Trigonal MgAgFeF6 from first principles

The starting structure is that of LiMgAlF6 (P321), with Al replaced by Fe, and Li replaced by Ag.

Method
VASP relaxed the atoms and the lattice in PBE+U, with PBE PAW potentials (F, Mg, Fe_pv, Ag), a 520 eV cutoff, Gaussian smearing of 0.05 eV, U = 5.3 eV on Fe d and 3×3×5 k-points along the computed cell's own vectors. r2SCAN was run once at that geometry, with no U, from the same starting spins. The spins are collinear and spin–orbit coupling is left out, so no moment has an orbital part. An atom's moment is the part within a sphere round it, so the atoms' moments needn't add up to the cell's. In a test, such moments on V to Ni lay typically 0.2 to 0.4 μB from measured ordered moments. In a test, a search of spin orders like the one below ended with antiparallel spins for three in four known antiferromagnets, and with parallel ones for seven in eight ferromagnets.

Computing times, on virtual CPUs of a shared server
Method | k-points | Work | Runs | Total CPU time
PBE+U (VASP) | 3×3×5 | 1 cell of 27 atoms, relaxed | 4 | 2.9 h
r2SCAN (VASP) | 3×3×5 | 1 cell of 27 atoms, fixed geometry | 1 | 1.9 h
A total includes any relaxation, mostly from another method's geometry, and further runs for band edges, spin states, other properties or references, whose cells and meshes can differ.

The PBE+U formation energy is against the pure elements, each relaxed by the same method but with no U on Fe. It includes the fitted corrections of Wang et al. (2021) that the Materials Project uses: −0.462 eV for each F and −2.256 eV for each Fe. In a test on known compounds, such values lay typically 0.05 eV per atom from measured enthalpies, and over 0.18 in one case of ten. It doesn't show whether the crystal is stable against other compounds.

Structure
The crystal is trigonal, P321 (No. 150), with a = 9.178 Å, c = 4.922 Å. These and the sites are of the conventional cell, and the computed one has 27 atoms.

Element | Site | Position | Spin moment in PBE+U (μB) | Spin moment in r2SCAN (μB)
F | 6g | 0.0759, 0.2086, 0.2095 | 0.08 | 0.10
F | 6g | 0.1341, 0.5541, 0.2540 | 0.07 | 0.09
F | 6g | 0.4722, 0.1989, 0.2611 | 0.08 | 0.10
Mg | 3e | 0, 0.3582, 0 | 0.00 | 0.01
Fe | 1a | 0, 0, 0 | 4.40 | 4.25
Fe | 2d | 1/3, 2/3, 0.4973 | 4.43 | 4.29
Ag | 3f | 0, 0.6933, 1/2 | 0.02 | 0.04

Results
Net spin moment of the 27-atom cell: PBE+U gives 15.00 μB, r2SCAN gives 14.99 μB
Formation energy: PBE+U gives −2.698 eV/atom
Volume: PBE+U gives 13.30 Å³ per atom

In PBE+U the state given has parallel spins, and a gap at the computed k-points. Its spins started with sizes of 5 μB on Fe. The crystal was first relaxed from a start with parallel spins, and two other patterns of signs were then tried at that geometry. The first state is the one given. The nearest other had antiparallel spins that don't cancel, with a net moment of 5.00 μB for this cell, and lay within 1 meV per atom of Fe of it, above or below. So small a difference leaves the true order open. The relaxation kept the symmetry of the atoms and their starting spins. Any distortions of under 0.02 Å were then averaged out.